Orthorhombic Ir2CoNiRh2Al8 from first principles

This crystal was built from IrRh2Al4 (Cmmm) by replacing 50% of the Rh by Co in an ordered pattern, then replacing 50% of the Co by Ni in an ordered pattern.

How was it computed?
The geometry is from r2SCAN (500 eV cutoff) under symmetry constraints. Values from the hybrid HSE06 and the machine-learned potential MACE-MPA-0 follow a separate relaxation.

Computing times, on virtual CPUs of a shared AMD EPYC server
Method | k-points | One run
r2SCAN | 7×7×7 | 3 min on 1 CPU
r2SCAN (second run) | 7×7×7 | 2 min on 1 CPU
HSE06 | 7×7×7 | 98 s on 12 CPUs
HSE12s | 7×7×7 | 1.8 min on 12 CPUs
MACE-MPA-0 | n/a | under 1 s on 1 CPU
One run is the wall time to compute the 14-atom cell from scratch, at fixed geometry with those k-points, plus any analysis of its bands, orbitals and charges, which differs between methods.

The properties listed below are for a state with no moment on Co or Ni. HSE06 tends to make a metal's bands too wide and its moments too large, so a GGA is often nearer to measurement. The density of states is a broadened average over interpolated bands, and can be 20% or more from the value at the Fermi level itself. The k-mesh alone can make changes of about 3% in the density of states, so its trend here is hardly resolved.

Where are the atoms?
The crystal is orthorhombic (Imm2). Its primitive cell in POSCAR format:
Ir2CoNiRh2Al8
1.0
5.692 0 0
-2.846 -4.1598 4.1917
-2.846 -4.1598 -4.1917
Al Ni Co Rh Ir
8 1 1 2 2
Direct
0.0026 0.0002 0.4966
0.5058 0.5034 0.9998
0.9974 0.5034 0.9998
0.4942 0.0002 0.4966
0.7713 0.9967 0.0033
0.2662 0.5013 0.4987
0.2287 0.9967 0.0033
0.7338 0.5013 0.4987
0.5 0.235 0.765
0 0.739 0.261
0.5 0.7565 0.2435
0 0.2586 0.7414
0.7492 0.253 0.2453
0.2508 0.7547 0.747

What does the calculation predict?
Property | r2SCAN | HSE06 | MACE-MPA-0
Formation energy (eV/atom) | −0.812 | −0.881 | −0.786
Volume per atom (Å³) | 14.18 | 14.09 | 14.52
Bulk modulus (GPa) | n/a | n/a | 167
Density of states within 0.4 eV of E_F (states/eV per atom) | 0.38 | 0.29 | n/a

It has no band gap in r2SCAN. It has none in HSE06 or HSE12s either.

What is known of its stability?
At 0 K, MACE-MPA-0 finds no imaginary vibration at the zone centre.